Monoclinic LiAs3O8 from first principles

LiAs3O8 was derived from CuAs3O8 (C2/m) by replacing Cu by Li.

How was it computed?
VASP relaxed the cell in r2SCAN, with PBE PAW potentials (Li_sv, O, As), a 520 eV cutoff, Gaussian smearing of 0.02 eV. That geometry also served for the hybrid HSE06 (VASP). A copy was also relaxed with PBEsol (VASP).

Computing times, on virtual CPUs of a shared Intel Xeon server
Method | k-points | One run
r2SCAN (VASP) | 5×5×4 | 5.9 min on 1 CPU
PBEsol (VASP) | 5×5×4 | 84 s on 1 CPU
MGGAC (VASP) | 5×5×4 | 6 min on 1 CPU
HSE03 (VASP) | 3×3×2 | 3.3 min on 2 CPUs
HSE06 (VASP) | 3×3×2 | 3.1 min on 2 CPUs
One run is the wall time to compute the 12-atom cell from scratch, at fixed geometry with those k-points, plus any analysis of its bands, orbitals and charges, which differs between methods.

A machine-learned potential finds that this structure, once disturbed, distorts and gains at least 7 meV per atom.

Where are the atoms?
The crystal is monoclinic (C2/m). Its primitive cell in extended XYZ format, in Å:
12
Lattice="3.9504 -2.6426 -0.0149 3.9504 2.6426 -0.0149 -0.3941 0 6.6228" pbc="T T T"
O 1.606 0 3.196
O 5.901 0 3.397
O 1.893 0 0.315
O 5.614 0 6.278
O 3.849 -1.369 4.634
O 3.658 1.369 1.959
O 3.658 -1.369 1.959
O 3.849 1.369 4.634
Li 0 0 0
As -0.197 0 3.311
As 2.592 0 1.778
As 4.915 0 4.815

What is known of its stability?
At 0 K, PBEsol finds no imaginary vibration at the zone centre, though the machine-learned potential MACE-MPA-0 finds it unstable, with imaginary vibration at the zone centre (down to 81i cm⁻¹).

What does the calculation predict?
Property | r2SCAN | HSE06 | PBEsol
Band gap (eV) | 1.98 | 3.17 | 1.48
Formation energy (eV/atom) | −1.398 | n/a | −1.313
Volume per atom (Å³) | 11.52 | n/a | 11.97
Mean static permittivity | n/a | n/a | 24.4
Bulk modulus (GPa) | n/a | n/a | 39

In r2SCAN the gap is direct; the valence edge is mainly O p; the conduction edge is mainly O p and As s.